Trigonal Pb2Zn2S3Se from first principles

Pb2Zn2S3Se was modelled from Cd2Zn2S3Se (R3m; itself made from CdS by substitution) by replacing Cd by Pb.

r2SCAN: meta-GGA DFT (our DFT code), gave the structure
HSE06: hybrid DFT (our DFT code), relaxed for itself
PBEsol: plane-wave DFT (our DFT code), relaxed for itself

Computing times, on virtual CPUs of a shared AMD EPYC server
Method | k-points | One run
r2SCAN (our DFT code) | 8×8×8 | 2.8 min on 1 CPU
PBEsol (our DFT code) | 8×8×8 | 96 s on 1 CPU
B1WC (VASP) | 4×4×4 | not given
HSE06 (our DFT code) | 4×4×4 | 90 s on 2 CPUs
One run is the wall time to compute the 8-atom cell from scratch, at fixed geometry with those k-points, plus any analysis of its bands, orbitals and charges, which differs between methods. Semilocal runs correct the energies, forces and stresses of HSE06 (our DFT code) for a coarse k-mesh, and a single run's time leaves them out.

A machine-learned potential finds that this structure, once disturbed, distorts and gains at least 68 meV per atom. Spin-orbit coupling is left out of the properties listed below, though the crystal holds Pb. The formation energy's elemental references include the S8 molecule. The HSE06 k-mesh is coarse, which can put its gap about 0.05 eV off.

The crystal is trigonal (R3m). Its primitive cell in POSCAR format:
Pb2Zn2S3Se
1.0
-1.9918 3.4499 0
1.9918 3.4499 0
-1.9918 -1.15 -15.7197
S Zn Se Pb
3 2 1 2
Direct
0.9218 0.1564 0.2347
0.4545 0.091 0.6364
0.6891 0.6218 0.9327
0.2426 0.5147 0.2721
0.5062 0.9876 0.4815
0.1881 0.6237 0.4356
0.991 0.0181 0.0271
0.7567 0.4866 0.7299

Band gap (eV): r2SCAN gives 0.85, HSE06 gives 1.31, PBEsol gives 0.56
Formation energy (eV/atom): r2SCAN gives −0.651, HSE06 gives −0.601, PBEsol gives −0.491
Volume per atom (Å³): r2SCAN gives 27.00, HSE06 gives 27.44, PBEsol gives 26.23
Harmonic-mean electron mass (m_e): r2SCAN gives 0.802, HSE06 gives 0.832, PBEsol gives 0.684

In r2SCAN the gap is indirect; the valence edge is mainly S p; the conduction edge is mainly Pb p. HLE16 in the program VASP disagrees on the harmonic-mean electron mass, giving 1.265 m_e.

At 0 K, PBEsol finds it unstable, with imaginary vibration at the zone centre (down to 27i cm⁻¹).